Relaxed structures: Fe4Al3

In Fe4Al3, every Fe atom was replaced by Mn, Co or Ni. Each began in the structure of Fe4Al3, and the atoms and the lattice relaxed within its symmetry.

Mn4Al3 (I4/mmm), relaxed in r2SCAN (VASP):
{"group": "I4/mmm", "cell": {"a": 2.831, "c": 20.514}, "sites": [["Al", "2a", 0, 0, 0], ["Al", "4e", 0, 0, 0.2943], ["Mn", "4e", 0, 0, 0.1378], ["Mn", "4e", 0, 0, 0.426]]}

Co4Al3 (I4/mmm), spin-polarized, relaxed in r2SCAN (VASP):
{"group": "I4/mmm", "cell": {"a": 2.948, "c": 19.471}, "sites": [["Al", "2a", 0, 0, 0], ["Al", "4e", 0, 0, 0.2947], ["Co", "4e", 0, 0, 0.1398], ["Co", "4e", 0, 0, 0.4278]]}

Ni4Al3 (I4/mmm), unstable to distortion according to a learned potential, relaxed in PBEsol (VASP):
{"group": "I4/mmm", "cell": {"a": 2.975, "c": 18.777}, "sites": [["Al", "2a", 0, 0, 0], ["Al", "4e", 0, 0, 0.2969], ["Ni", "4e", 0, 0, 0.1447], ["Ni", "4e", 0, 0, 0.4312]]}
